Trigonal AsBNP from first principles

AsBNP was modelled from InBNP (P3m1; itself made from InN by substitution) by replacing In by As.

Method
VASP relaxed the cell in PBEsol, with PBE PAW potentials (B, N, P, As), a 520 eV cutoff, Gaussian smearing of 0.1 eV. A copy was also relaxed with the machine-learned potential PET-OMat-S and r2SCAN (VASP).

Computing times, on virtual CPUs of a shared server
Method | k-points | One run
PBEsol (VASP) | 13×13×7 | 74 s on 1 CPU
r2SCAN (VASP) | 13×13×7 | 3.4 min on 1 CPU
HSEsol (VASP) | 7×7×4 | 2.9 min on 8 CPUs
PET-OMat-S | n/a | under 1 s on 1 CPU
One run is the wall time to compute the 4-atom cell from scratch, at fixed geometry with those k-points, plus any analysis of its bands, orbitals and charges, which differs between methods.

The cell's proportions changed by 34% as it relaxed. A machine-learned potential finds that this structure, once disturbed, distorts and gains at least 181 meV per atom. The density of states is a broadened average over interpolated bands, and can be 20% or more from the value at the Fermi level itself. PBEsol: This metal's phonons change too much with the k-mesh or smearing to give. The formation energy's elemental references include orthorhombic P. The Fermi velocity is from interpolated bands, which at times puts it 10 to 20% too low.

Structure
data_AsBNP
_symmetry_space_group_name_H-M 'P3m1'
_symmetry_Int_Tables_number 156
_cell_length_a 3.033
_cell_length_b 3.033
_cell_length_c 6.896
_cell_angle_alpha 90
_cell_angle_beta 90
_cell_angle_gamma 120
loop_
_atom_site_label
_atom_site_fract_x
_atom_site_fract_y
_atom_site_fract_z
B1 0.3333 0.6667 0.5698
N1 0.3333 0.6667 0.7928
P1 0 0 0.4451
As1 0 0 0.9523

Stability
At 0 K, PBEsol finds it unstable against strain. In PBEsol it is unstable against its elements.

Properties
Method | Formation energy (eV/atom) | Volume per atom (Å³) | Density of states at E_F (states/eV per atom) | Mean Fermi velocity (10⁵ m/s)
PBEsol | 0.222 | 13.74 | 0.41 | 3.9
PET-OMat-S | 0.271 | 14.29 | n/a | n/a
r2SCAN | 0.282 | 14.44 | 0.25 | 4.4

It has no band gap in PBEsol, and the states at the Fermi level are mainly N p, P p and As p.